Relaxed structures: Cd2SnO4

In Cd2SnO4, one Cd atom in 8 (4-fold site) was replaced by In, Sb or Bi. All runs used one cell of 28 atoms, in which the atoms and the lattice relaxed.

Cd2SnO4 (Imma), relaxed in PBEsol (CP2K):
{"group": "Imma", "cell": {"a": 6.462, "b": 6.573, "c": 9.537}, "sites": [["Cd", "4c", 0.25, 0.25, 0.25], ["Cd", "4e", 0, 0.25, 0.8591], ["O", "8h", 0, 0.0128, 0.2825], ["O", "8i", 0.2194, 0.25, 0.4993], ["Sn", "4b", 0, 0, 0.5]]}

In substituting for Cd (4-fold site) in Cd2SnO4 (Imma), 1 in 8, relaxed in PBE (VASP):
28
Lattice="-6.5429 0 0 0 -6.5928 0 0 0 9.5512" pbc="T T T"
Sn -3.271 -3.28 0.012
O -4.688 -1.648 0.006
O -1.855 -1.648 0.006
Sn -3.271 -0.017 0.012
O -4.736 -4.945 0.068
O -1.807 -4.945 0.068
In 0 -4.945 1.333
O -3.271 -3.223 2.074
O -3.271 -0.074 2.074
Cd -4.901 -1.648 2.386
Cd -1.642 -1.648 2.386
O 0 -3.274 2.65
O 0 -0.022 2.65
Cd -3.271 -4.945 3.46
O -5.14 -1.648 4.739
O -1.403 -1.648 4.739
Sn 0 -6.588 4.774
O -5.138 -4.945 4.759
O -1.405 -4.945 4.759
Sn 0 -3.301 4.774
Cd -3.271 -1.648 6.112
O 0 -6.517 6.837
O 0 -3.372 6.837
Cd -4.912 -4.945 7.162
Cd -1.631 -4.945 7.162
O -3.271 -6.501 7.503
O -3.271 -3.389 7.503
Cd 0 -1.648 8.22

In substituting for Cd (4-fold site) in Cd2SnO4 (Imma), 1 in 8, relaxed in PBEsol (CP2K):
28
Lattice="-6.4687 0 0 0 -6.5993 0 0 0 9.5176" pbc="T T T"
Sn -3.234 -3.282 0.009
O -4.656 -1.65 0.015
O -1.812 -1.65 0.015
Sn -3.234 -0.017 0.009
O -4.701 -4.949 0.056
O -1.768 -4.949 0.056
In 0 -4.949 1.34
O -3.234 -3.22 2.083
O -3.234 -0.08 2.083
Cd -4.845 -1.65 2.377
Cd -1.624 -1.65 2.377
O 0 -3.269 2.626
O 0 -0.031 2.626
Cd -3.234 -4.949 3.433
O -5.061 -1.65 4.713
O -1.408 -1.65 4.713
Sn 0 -6.595 4.761
O -5.06 -4.949 4.754
O -1.409 -4.949 4.754
Sn 0 -3.304 4.761
Cd -3.234 -1.65 6.103
O 0 -6.517 6.832
O 0 -3.382 6.832
Cd -4.857 -4.949 7.137
Cd -1.612 -4.949 7.137
O -3.234 -6.498 7.456
O -3.234 -3.401 7.456
Cd 0 -1.65 8.178

Sb substituting for Cd (4-fold site) in Cd2SnO4 (Imma), 1 in 8, relaxed in PBE (VASP):
28
Lattice="-6.7318 0 0 0 -6.5536 0 0 0 9.4991" pbc="T T T"
Sn -3.366 -3.258 0.003
O -4.808 -1.638 0.019
O -1.923 -1.638 0.019
Sn -3.366 -0.019 0.003
O -4.759 -4.915 0.052
O -1.972 -4.915 0.052
Sb 0 -4.915 1.285
O -3.366 -3.192 2.081
O -3.366 -0.084 2.081
Cd -5.017 -1.638 2.387
Cd -1.714 -1.638 2.387
O 0 -6.523 2.597
O 0 -3.308 2.597
Cd -3.366 -4.915 3.49
O -5.315 -4.915 4.72
O -1.416 -4.915 4.72
O -5.328 -1.638 4.691
O -1.404 -1.638 4.691
Sn 0 -6.545 4.785
Sn 0 -3.285 4.785
Cd -3.366 -1.638 6.03
O 0 -6.455 6.848
O 0 -3.376 6.848
Cd -5.033 -4.915 7.121
Cd -1.699 -4.915 7.121
O -3.366 -6.469 7.435
O -3.366 -3.362 7.435
Cd 0 -1.638 8.208

Sb substituting for Cd (4-fold site) in Cd2SnO4 (Imma), 1 in 8, relaxed in PBEsol (CP2K):
28
Lattice="-6.626 0 0 0 -6.5711 0 0 0 9.516" pbc="T T T"
O -4.705 -4.928 0.005
O -1.921 -4.928 0.005
O -4.76 -1.643 0.032
O -1.866 -1.643 0.032
Sb 0 -4.928 1.309
O -3.313 -3.205 2.081
O -3.313 -0.081 2.081
Cd -4.932 -1.643 2.401
Cd -1.694 -1.643 2.401
O 0 -3.262 2.633
O 0 -0.023 2.633
Cd -3.313 -4.928 3.473
O -5.202 -4.928 4.745
O -1.424 -4.928 4.745
O -5.207 -1.643 4.707
O -1.419 -1.643 4.707
Sn 0 -6.569 4.805
Sn 0 -3.287 4.805
Cd -3.313 -1.643 6.053
O 0 -6.464 6.877
O 0 -3.392 6.877
Cd -4.948 -4.928 7.121
Cd -1.678 -4.928 7.121
O -3.313 -6.486 7.426
O -3.313 -3.37 7.426
Cd 0 -1.643 8.201
Sn -3.313 -3.262 9.503
Sn -3.313 -0.024 9.503

Bi substituting for Cd (4-fold site) in Cd2SnO4 (Imma), 1 in 8, relaxed in PBE (VASP):
28
Lattice="-6.687 0 0 0 -6.5849 0 0 0 9.5773" pbc="T T T"
O -4.735 -4.939 0.002
O -1.952 -4.939 0.002
O -4.784 -1.646 0.018
O -1.903 -1.646 0.018
Bi 0 -4.939 1.315
O -3.343 -3.229 2.069
O -3.343 -0.064 2.069
Cd -4.967 -1.646 2.427
Cd -1.72 -1.646 2.427
O 0 -3.221 2.691
O 0 -0.072 2.691
Cd -3.343 -4.939 3.512
O -5.278 -4.939 4.753
O -1.409 -4.939 4.753
Sn 0 -3.289 4.831
O -5.273 -1.646 4.768
O -1.414 -1.646 4.768
Sn 0 -0.004 4.831
Cd -3.343 -1.646 6.098
O 0 -6.483 6.895
O 0 -3.394 6.895
Cd -4.992 -4.939 7.153
Cd -1.695 -4.939 7.153
O -3.343 -6.504 7.498
O -3.343 -3.373 7.498
Cd 0 -1.646 8.246
Sn -3.343 -3.267 9.562
Sn -3.343 -0.025 9.562

Bi substituting for Cd (4-fold site) in Cd2SnO4 (Imma), 1 in 8, relaxed in PBEsol (CP2K):
28
Lattice="-6.6013 0 0 0 -6.6013 0 0 0 9.5674" pbc="T T T"
O -4.746 -1.65 0.028
O -1.856 -1.65 0.028
Bi 0 -4.951 1.33
O -3.301 -3.24 2.071
O -3.301 -0.061 2.071
Cd -4.895 -1.65 2.434
Cd -1.707 -1.65 2.434
O 0 -3.187 2.705
O 0 -0.113 2.705
Cd -3.301 -4.951 3.492
O -5.185 -4.951 4.761
O -1.416 -4.951 4.761
Sn 0 -3.292 4.837
O -5.175 -1.65 4.771
O -1.427 -1.65 4.771
Sn 0 -0.009 4.837
Cd -3.301 -1.65 6.104
O 0 -6.492 6.909
O 0 -3.41 6.909
Cd -4.924 -4.951 7.139
Cd -1.677 -4.951 7.139
O -3.301 -6.518 7.463
O -3.301 -3.384 7.463
Cd 0 -1.65 8.222
O -4.686 -4.951 9.527
O -1.915 -4.951 9.527
Sn -3.301 -3.272 9.538
Sn -3.301 -0.029 9.538
